Crystal record: Pb2HgSe2Te (P-3m1)

This crystal was modelled from Cd2ZnSe2Te (P-3m1; itself made from CdSe by substitution) by replacing Cd by Pb, then replacing Zn by Hg.

How was it computed?
Structure relaxed by r2SCAN in the program VASP. Also run on that structure: SCAN (VASP). Relaxed separately: PBEsol (GPAW) and the machine-learned potential SevenNet-l3i5.

Computing times, on virtual CPUs of a shared server
Method | k-points | One run
r2SCAN (VASP) | 10×10×4 | not given
r2SCAN (GPAW) | 10×10×4 | 5.9 min on 8 CPUs
PBEsol (GPAW) | 10×10×4 | 3.1 min on 2 CPUs
SCAN (VASP) | 10×10×4 | not given
SevenNet-l3i5 | n/a | under 1 s on 1 CPU
One run is the wall time to compute the 6-atom cell from scratch, at fixed geometry with those k-points, plus any analysis of its bands, orbitals and charges, which differs between methods.

A machine-learned potential finds that this structure, once disturbed, distorts and gains at least 37 meV per atom. Spin-orbit coupling is left out of the properties listed below, though the crystal holds Hg, Pb and Te.

Where are the atoms?
The crystal is trigonal (P-3m1). Its primitive cell in fractional coordinates:
a, b, c = 4.37, 4.37, 10.551 Å; α, β, γ = 90°, 90°, 120°
Hg 0 0 0.5
Se 0.6667 0.3333 0.6449
Se 0.3333 0.6667 0.3551
Pb 0.3333 0.6667 0.8101
Pb 0.6667 0.3333 0.1899
Te 0 0 0

Hg has 6 Se at 2.95 Å.

What does the calculation predict?
Method | Band gap (eV) | Formation energy (eV/atom) | Volume per atom (Å³)
r2SCAN | 0.22 | −0.399 | 29.08
PBEsol | 0.00 | −0.316 | 27.87
SevenNet-l3i5 | n/a | −0.334 | 29.58
SCAN | 0.10 | n/a | n/a

What is known of its stability?
At 0 K, SevenNet-l3i5 finds it unstable against strain.